Computed properties of ScNbCS (R3m)

The starting structure is that of ZrN (Fm-3m), with Zr replaced by equal parts of Sc and Nb and N replaced by equal parts of C and S in one ordered arrangement.

Method
VASP relaxed the cell in r2SCAN, with PBE PAW potentials (C, S, Sc_sv, Nb_sv), a 520 eV cutoff, Gaussian smearing of 0.1 eV. A copy was also relaxed with PBEsol (GPAW) and the machine-learned potential PET-OMAD-S.

Computing times, on virtual CPUs of a shared server
Method | k-points | One run
r2SCAN (VASP) | 13×13×13 | not given
r2SCAN (GPAW) | 13×13×13 | 17 min on 8 CPUs
PBEsol (GPAW) | 13×13×13 | 2 min on 8 CPUs
r2SCAN+rVV10 (VASP) | 13×13×13 | not given
PET-OMAD-S | n/a | under 1 s on 1 CPU
One run is the wall time to compute the 4-atom cell from scratch, at fixed geometry with those k-points, plus any analysis of its bands, orbitals and charges, which differs between methods.

The density of states is a broadened average over interpolated bands, and can be 20% or more from the value at the Fermi level itself. The formation energy's elemental references include diamond-cubic C and the S8 molecule. The Fermi velocity is from interpolated bands, which at times puts it 10 to 20% too low. The k-mesh alone can make changes of about 3% in the density of states, so its trend here is hardly resolved.

Structure
The crystal is trigonal (R3m). Its primitive cell in extended XYZ format, in Å:
4
Lattice="0 -2.8985 -1.6734 0 2.8985 -1.6734 5.9324 0.9662 1.6734" pbc="T T T"
C 3.029 1.932 0
S 5.87 0.966 -1.673
Sc 1.802 0.966 -1.673
Nb 4.13 0 0

Properties
Property | r2SCAN | PBEsol | PET-OMAD-S
Formation energy (eV/atom) | −1.247 | −1.167 | −1.173
Volume per atom (Å³) | 14.39 | 13.89 | 13.87
Bulk modulus (GPa) | n/a | n/a | 158
Density of states at E_F (states/eV per atom) | 0.27 | 0.31 | n/a
Mean Fermi velocity (10⁵ m/s) | 3.2 | 3.2 | n/a

It has no band gap in r2SCAN, and the states at the Fermi level are mainly Nb d and Sc d.

Stability
At 0 K, PET-OMAD-S finds no imaginary vibration in a supercell of 16 atoms.